Relaxed structures: Sr3GeO

In Sr3GeO, one Ge atom in 8 was replaced by Si, Se or Sn. All runs used one cell of 40 atoms, in which the atoms and the lattice relaxed.

Sr3GeO (Pnma), relaxed in r2SCAN:
{"group": "Pnma", "cell": {"a": 7.156, "b": 10.107, "c": 7.131}, "sites": [["Ge", "4c", 0.0245, 0.25, 0.4945], ["O", "4a", 0, 0, 0], ["Sr", "4c", 0.0095, 0.75, 0.0601], ["Sr", "8d", 0.2197, 0.5313, 0.7193]]}

Sr3GeO (Pnma), relaxed in r2SCAN+D3(BJ):
{"group": "Pnma", "cell": {"a": 7.11, "b": 10.052, "c": 7.096}, "sites": [["Ge", "4c", 0.023, 0.25, 0.4949], ["O", "4a", 0, 0, 0], ["Sr", "4c", 0.0087, 0.75, 0.0595], ["Sr", "8d", 0.2207, 0.5309, 0.7203]]}

Si substituting for Ge in Sr3GeO (Pnma), 1 in 8, relaxed in r2SCAN:
40
Lattice="-7.1543 0 -7.1305 7.1542 0 -7.1304 0 -10.1046 0" pbc="T T T"
Sr 0.07 -2.526 -13.833
Sr -1.571 -9.788 -12.26
Sr -1.571 -5.369 -12.26
Ge 0.175 -7.578 -10.733
Ge -0.175 -2.526 -10.658
Sr -3.647 -7.578 -10.268
Sr 3.507 -7.578 -10.268
Sr 1.572 -4.736 -9.131
Sr 1.572 -0.316 -9.131
Sr -2.006 -4.736 -8.694
Sr 5.149 -4.737 -8.694
Sr -2.006 -0.316 -8.694
Sr 5.149 -0.315 -8.694
Sr -0.068 -7.578 -7.557
Si -3.752 -2.526 -7.169
Ge 3.401 -2.526 -7.17
Ge -3.403 -7.578 -7.092
Ge 3.752 -7.578 -7.091
O -0.001 -5.052 -7.13
O -0.001 -0.001 -7.13
Sr 0.064 -2.526 -6.702
Sr -5.147 -9.793 -5.568
Sr 2.005 -9.79 -5.566
Sr -5.147 -5.364 -5.568
Sr 2.005 -5.367 -5.566
Sr -1.573 -9.789 -5.13
Sr -1.573 -5.368 -5.13
Sr -3.509 -2.526 -3.992
Sr 3.647 -2.526 -3.993
Ge 0.174 -7.578 -3.606
O -3.577 -5.052 -3.566
O 3.577 -5.052 -3.565
O -3.577 0 -3.566
O 3.577 -0.001 -3.565
Ge -0.175 -2.526 -3.526
Sr 1.574 -4.733 -1.999
Sr 1.574 -0.319 -1.999
Sr -0.065 -7.578 -0.43
O 0.001 -5.052 0
O 0.001 0 0

Si substituting for Ge in Sr3GeO (Pnma), 1 in 8, relaxed in PBEsol:
40
Lattice="-7.0909 0 -7.0594 7.0904 0 -7.0589 0 -10.012 0" pbc="T T T"
Sr 0.072 -2.503 -13.689
Sr -1.556 -9.695 -12.134
Sr -1.556 -5.323 -12.134
Ge 0.182 -7.509 -10.633
Ge -0.183 -2.503 -10.546
Sr -3.616 -7.509 -10.159
Sr 3.474 -7.509 -10.161
Sr 1.556 -4.689 -9.043
Sr 1.556 -0.317 -9.043
Sr -1.992 -4.687 -8.603
Sr 5.101 -4.69 -8.605
Sr -1.992 -0.319 -8.603
Sr 5.101 -0.316 -8.605
Sr -0.069 -7.509 -7.489
O -0.002 -5.005 -7.059
Si -3.731 -2.503 -7.105
Ge 3.362 -2.503 -7.102
O -0.002 -0.001 -7.059
Ge -3.364 -7.509 -7.015
Ge 3.727 -7.509 -7.016
Sr 0.065 -2.503 -6.63
Sr -5.099 -9.7 -5.516
Sr 1.989 -9.696 -5.513
Sr -5.099 -5.318 -5.516
Sr 1.989 -5.322 -5.513
Sr -1.556 -9.695 -5.075
Sr -1.556 -5.323 -5.075
Sr -3.475 -2.503 -3.962
Sr 3.615 -2.503 -3.957
Ge 0.181 -7.509 -3.573
O -3.545 -5.005 -3.531
O 3.545 -5.005 -3.528
Ge -0.182 -2.503 -3.487
O -3.545 -0.001 -3.531
O 3.545 -0.001 -3.528
Sr 1.558 -4.685 -1.981
Sr 1.558 -0.321 -1.981
Sr -0.067 -7.509 -0.429
O 0.001 -5.005 0
O 0.001 -0.001 0

Si substituting for Ge in Sr3GeO (Pnma), 1 in 8, relaxed in HSE06:
40
Lattice="-7.1432 0 -7.1401 7.1428 0 -7.1397 0 -10.1055 0" pbc="T T T"
Sr 0.057 -2.526 -13.886
Sr -1.595 -9.814 -12.304
Sr -1.595 -5.345 -12.304
Ge 0.136 -7.579 -10.735
Ge -0.137 -2.526 -10.685
Sr -3.619 -7.579 -10.315
Sr 3.518 -7.579 -10.308
Sr 1.595 -4.76 -9.115
Sr 1.595 -0.293 -9.115
Sr -1.978 -4.754 -8.732
Sr 5.169 -4.761 -8.734
Sr -1.978 -0.299 -8.732
Sr 5.169 -0.292 -8.734
Sr -0.054 -7.579 -7.535
Si -3.708 -2.526 -7.166
Ge 3.433 -2.526 -7.175
Ge -3.44 -7.579 -7.113
Ge 3.708 -7.579 -7.105
O -7.141 -5.052 -7.141
O -0.003 -5.051 -7.139
O -7.141 0 -7.141
O -0.003 -0.002 -7.139
Sr 0.045 -2.526 -6.736
Sr -5.167 -9.817 -5.547
Sr 1.973 -9.813 -5.545
Sr -5.167 -5.341 -5.547
Sr 1.973 -5.345 -5.545
Sr -1.6 -9.813 -5.165
Sr -1.6 -5.345 -5.165
Sr -3.522 -2.526 -3.97
Sr 3.621 -2.526 -3.974
Ge 0.134 -7.579 -3.606
O -3.572 -5.053 -3.571
O 3.572 -5.05 -3.57
O -3.572 0 -3.571
O 3.572 -0.002 -3.57
Ge -0.133 -2.526 -3.535
Sr 1.602 -4.757 -1.973
Sr 1.602 -0.295 -1.973
Sr -0.046 -7.579 -0.403

Se substituting for Ge in Sr3GeO (Pnma), 1 in 8, spin-polarized, relaxed in r2SCAN:
40
Lattice="-7.2924 0 -7.1423 7.2067 0 -7.0562 0 -10.0784 0" pbc="T T T"
Sr -0.214 -2.52 -13.824
Sr -1.667 -9.784 -12.157
Sr -1.667 -5.333 -12.157
Ge 0.157 -7.559 -10.747
O -3.683 -5.028 -10.594
Ge -0.303 -2.52 -10.583
O -3.683 -0.011 -10.594
Sr 3.482 -7.559 -10.284
Sr -3.696 -7.559 -10.13
Sr 1.555 -4.688 -9.116
Sr 1.555 -0.351 -9.116
Sr 5.13 -4.748 -8.641
Sr -2.075 -4.636 -8.571
Sr -2.075 -0.403 -8.571
Sr 5.13 -0.291 -8.641
Sr -0.06 -7.559 -7.587
Se -4.347 -2.52 -7.4
O 0.038 -10.065 -7.098
Ge 3.776 -7.559 -7.09
O 0.038 -5.052 -7.098
Ge 3.478 -2.52 -7.086
O 7.172 -10.073 -7.046
Ge -3.41 -7.559 -6.98
O 7.172 -5.045 -7.046
Sr 0.25 -2.52 -6.588
Sr -5.287 -9.756 -5.588
Sr -5.287 -5.362 -5.588
Sr 2.059 -9.703 -5.534
Sr 2.059 -5.415 -5.534
Sr -1.511 -9.724 -5.085
Sr -1.511 -5.394 -5.085
Sr -3.463 -2.52 -4.151
Sr 3.605 -2.52 -3.934
Ge 0.218 -7.559 -3.552
O -3.635 -4.999 -3.645
O -3.635 -0.04 -3.645
Ge -0.2 -2.52 -3.459
Sr 1.49 -4.784 -2.024
Sr 1.49 -0.255 -2.024
Sr -0.158 -7.559 -0.376

Se substituting for Ge in Sr3GeO (Pnma), 1 in 8, spin-polarized, relaxed in PBEsol (doubtful):
40
Lattice="-7.1626 0 -7.0782 7.1015 0 -7.0164 0 -10.0181 0" pbc="T T T"
Sr -0.138 -2.505 -13.714
Sr -1.621 -9.722 -12.092
Sr -1.621 -5.305 -12.092
Ge 0.142 -7.514 -10.641
O -3.608 -4.998 -10.537
Ge -0.261 -2.505 -10.515
O -3.608 -0.011 -10.537
Sr 3.441 -7.514 -10.178
Sr -3.636 -7.514 -10.1
Sr 1.536 -4.676 -9.038
Sr 1.536 -0.333 -9.038
Sr -2.025 -4.67 -8.565
Sr 5.079 -4.737 -8.574
Sr -2.025 -0.339 -8.565
Sr 5.079 -0.272 -8.574
Sr -0.061 -7.514 -7.505
Se -4.068 -2.505 -7.289
Ge 3.419 -2.505 -7.074
Ge -3.391 -7.514 -6.959
Ge 3.721 -7.514 -7.014
O 0.001 -5.007 -7.045
O 7.093 -5.006 -7.009
O 0.001 -0.002 -7.045
O 7.093 -0.003 -7.009
Sr 0.202 -2.505 -6.586
Sr -5.184 -9.7 -5.52
Sr 2.008 -9.666 -5.491
Sr 2.008 -5.361 -5.491
Sr -5.184 -5.328 -5.52
Sr -1.518 -9.666 -5.046
Sr -1.518 -5.361 -5.046
Sr -3.452 -2.505 -3.988
Sr 3.565 -2.505 -3.939
O -3.573 -4.986 -3.583
O -3.573 -0.024 -3.583
Ge 0.194 -7.514 -3.532
Ge -0.178 -2.505 -3.476
Sr 1.501 -4.75 -2.002
Sr 1.501 -0.259 -2.002
Sr -0.098 -7.514 -0.379

Se substituting for Ge in Sr3GeO (Pnma), 1 in 8, spin-polarized, relaxed in HSE06:
40
Lattice="-7.292 0 -7.169 7.1866 0 -7.0624 0 -10.0817 0" pbc="T T T"
Sr -0.227 -2.52 -13.894
Sr -1.696 -9.81 -12.208
Sr -1.696 -5.312 -12.208
Ge 0.099 -7.561 -10.753
O -3.69 -5.027 -10.625
Ge -0.282 -2.52 -10.629
O -3.69 -0.014 -10.625
Sr 3.47 -7.561 -10.326
Sr -3.68 -7.561 -10.186
Sr 1.552 -4.713 -9.115
Sr 1.552 -0.328 -9.115
Sr 5.126 -4.775 -8.664
Sr 5.126 -0.265 -8.664
Sr -2.07 -4.66 -8.616
Sr -2.07 -0.381 -8.616
Sr -0.064 -7.561 -7.575
Se -4.335 -2.52 -7.425
O 0.022 -10.072 -7.111
O 7.159 -10.075 -7.053
Ge 3.738 -7.561 -7.112
O 0.022 -5.051 -7.111
O 7.159 -5.048 -7.053
Ge 3.48 -2.52 -7.097
Ge -3.446 -7.561 -7.012
Sr 0.236 -2.52 -6.617
Sr -5.305 -9.778 -5.588
Sr -5.305 -5.344 -5.588
Sr 2.033 -9.715 -5.53
Sr 2.033 -5.408 -5.53
Sr -1.529 -9.743 -5.107
Sr -1.529 -5.38 -5.107
Sr -3.477 -2.52 -4.121
Sr 3.578 -2.52 -3.931
O -3.637 -5.002 -3.657
O -3.637 -0.039 -3.657
Ge 0.187 -7.561 -3.553
Ge -0.182 -2.52 -3.466
Sr 1.502 -4.804 -2.015
Sr 1.502 -0.237 -2.015
Sr -0.137 -7.561 -0.351

Sn substituting for Ge in Sr3GeO (Pnma), 1 in 8, relaxed in r2SCAN:
40
Lattice="-7.1622 0 -7.1566 7.1668 0 -7.1611 0 -10.1317 0" pbc="T T T"
Sr 0 -2.533 -13.884
Sr -1.593 -9.784 -12.34
Sr -1.593 -5.413 -12.34
O 3.58 -10.122 -10.72
Ge 0.147 -7.599 -10.736
O 3.58 -5.076 -10.72
Ge -0.137 -2.533 -10.697
Sr -3.709 -7.599 -10.339
Sr 3.526 -7.599 -10.315
Sr 1.593 -4.763 -9.15
Sr 1.593 -0.303 -9.15
Sr -1.942 -4.87 -8.799
Sr -1.942 -0.196 -8.799
Sr 5.174 -4.782 -8.74
Sr 5.174 -0.283 -8.74
Sr -0.01 -7.599 -7.523
O 0.016 -10.123 -7.162
O 7.158 -10.121 -7.162
O 0.016 -5.074 -7.162
O 7.158 -5.076 -7.162
Sn -3.681 -2.533 -7.181
Ge 3.442 -2.533 -7.196
Ge -3.429 -7.599 -7.131
Ge 3.737 -7.599 -7.118
Sr 0.027 -2.533 -6.769
Sr 2.001 -9.866 -5.582
Sr -5.182 -9.818 -5.56
Sr -5.182 -5.379 -5.56
Sr 2.001 -5.331 -5.582
Sr -1.605 -9.843 -5.176
Sr -1.605 -5.355 -5.176
Sr 3.697 -2.533 -3.971
Sr -3.519 -2.533 -3.885
O 3.583 -10.12 -3.597
Ge 0.143 -7.599 -3.626
O 3.583 -5.078 -3.597
Ge -0.165 -2.533 -3.55
Sr 1.573 -4.755 -2.013
Sr 1.573 -0.31 -2.013
Sr -0.035 -7.599 -0.443

Sn substituting for Ge in Sr3GeO (Pnma), 1 in 8, relaxed in PBEsol:
40
Lattice="-7.0979 0 -7.0855 7.101 0 -7.0886 0 -10.0384 0" pbc="T T T"
Sr 0.004 -2.51 -13.738
Sr -1.578 -9.691 -12.215
Sr -1.578 -5.367 -12.215
O 3.547 -10.029 -10.613
Ge 0.154 -7.529 -10.63
O 3.547 -5.029 -10.613
Ge -0.146 -2.51 -10.581
Sr -3.678 -7.529 -10.233
Sr 3.492 -7.529 -10.205
Sr 1.575 -4.717 -9.062
Sr 1.575 -0.302 -9.062
Sr -1.929 -4.819 -8.709
Sr -1.929 -0.2 -8.709
Sr 5.125 -4.732 -8.649
Sr 5.125 -0.287 -8.649
Sr -0.017 -7.529 -7.453
O 0.014 -10.031 -7.09
O 7.095 -10.029 -7.089
Ge -3.389 -7.529 -7.056
O 0.014 -5.027 -7.09
O 7.095 -5.028 -7.089
Sn -3.652 -2.51 -7.109
Ge 3.402 -2.51 -7.127
Ge 3.712 -7.529 -7.037
Sr 0.028 -2.51 -6.698
Sr 1.984 -9.772 -5.53
Sr -5.132 -9.723 -5.508
Sr -5.132 -5.334 -5.508
Sr 1.984 -5.286 -5.53
Sr -1.59 -9.749 -5.122
Sr -1.59 -5.308 -5.122
Sr -3.488 -2.51 -3.852
Sr 3.663 -2.51 -3.938
O 3.549 -10.028 -3.56
Ge 0.149 -7.529 -3.594
O 3.549 -5.03 -3.56
Ge -0.171 -2.51 -3.51
Sr 1.557 -4.708 -1.996
Sr 1.557 -0.311 -1.996
Sr -0.037 -7.529 -0.444

Sn substituting for Ge in Sr3GeO (Pnma), 1 in 8, relaxed in r2SCAN+D3(BJ):
40
Lattice="-7.1191 0 -7.121 7.1209 0 -7.1229 0 -10.0742 0" pbc="T T T"
Sr -0.01 -2.519 -13.814
Sr -1.593 -9.731 -12.284
Sr -1.593 -5.381 -12.284
O 3.556 -10.065 -10.665
Ge 0.134 -7.556 -10.677
O 3.556 -5.046 -10.665
Ge -0.129 -2.519 -10.642
Sr -3.686 -7.556 -10.289
Sr 3.508 -7.556 -10.269
Sr 1.589 -4.741 -9.095
Sr 1.589 -0.297 -9.095
Sr -1.925 -4.848 -8.761
Sr -1.925 -0.189 -8.761
Sr 5.148 -4.759 -8.702
Sr 5.148 -0.278 -8.702
Sr -0.004 -7.556 -7.478
Ge 3.429 -2.519 -7.155
O 0.014 -10.066 -7.124
O 7.113 -10.064 -7.123
Ge -3.419 -7.556 -7.095
Ge 3.702 -7.556 -7.084
O 0.014 -5.045 -7.124
O 7.113 -5.047 -7.123
Sn -3.653 -2.519 -7.143
Sr 0.023 -2.519 -6.741
Sr -5.158 -9.767 -5.525
Sr 1.981 -9.816 -5.545
Sr -5.158 -5.344 -5.525
Sr 1.981 -5.295 -5.545
Sr -1.603 -9.791 -5.157
Sr -1.603 -5.321 -5.157
Sr -3.502 -2.519 -3.862
Sr 3.671 -2.519 -3.944
O 3.56 -10.063 -3.577
Ge 0.132 -7.556 -3.605
O 3.56 -5.049 -3.577
Ge -0.154 -2.519 -3.538
Sr 1.569 -4.73 -1.996
Sr 1.569 -0.307 -1.996
Sr -0.028 -7.556 -0.436

Sn substituting for Ge in Sr3GeO (Pnma), 1 in 8, relaxed in HSE06:
40
Lattice="-7.1566 0 -7.1671 7.1575 0 -7.1681 0 -10.1295 0" pbc="T T T"
Sr -0.024 -2.532 -13.931
Sr -1.629 -9.804 -12.388
Sr -1.629 -5.39 -12.388
O 3.575 -10.122 -10.734
Ge 0.101 -7.597 -10.741
O 3.575 -5.073 -10.734
Ge -0.097 -2.532 -10.718
Sr -3.697 -7.597 -10.382
Sr 3.54 -7.597 -10.371
Sr 1.623 -4.792 -9.127
Sr 1.623 -0.273 -9.127
Sr -1.915 -4.897 -8.836
Sr 5.199 -4.808 -8.783
Sr 5.199 -0.257 -8.783
Sr -1.915 -0.167 -8.836
Sr 0.014 -7.597 -7.494
O 0.015 -10.121 -7.17
O 7.147 -10.119 -7.169
O 0.015 -5.073 -7.17
O 7.147 -5.075 -7.169
Sn -3.651 -2.532 -7.186
Ge 3.478 -2.532 -7.194
Ge -3.471 -7.597 -7.144
Ge 3.684 -7.597 -7.142
Sr 0.014 -2.532 -6.821
Sr 1.965 -9.898 -5.552
Sr 1.965 -5.297 -5.552
Sr -5.211 -9.847 -5.535
Sr -5.211 -5.348 -5.535
Sr -1.632 -9.868 -5.213
Sr -1.632 -5.327 -5.213
Sr -3.535 -2.532 -3.866
Sr 3.685 -2.532 -3.939
O 3.579 -10.117 -3.598
Ge 0.102 -7.597 -3.621
O 3.579 -5.077 -3.598
Ge -0.121 -2.532 -3.573
Sr 1.603 -4.774 -1.981
Sr 1.603 -0.29 -1.981
Sr -0.012 -7.597 -0.41
